Relaxed structures: B3P2N

In B3P2N, every B atom was replaced by Al, Ga or In. Each began in the structure of B3P2N, and the atoms and the lattice relaxed within its symmetry.

In3P2N (Cmc21), relaxed in PBEsol:
{"group": "Cmc2_1", "cell": {"a": 11.854, "b": 6.789, "c": 6.412}, "sites": [["In", "4a", 0, 0.3686, 0.5382], ["In", "8b", 0.1487, 0.1872, 0.9793], ["N", "4a", 0, 0.3477, 0.8785], ["P", "8b", 0.1607, 0.1732, 0.3749]]}
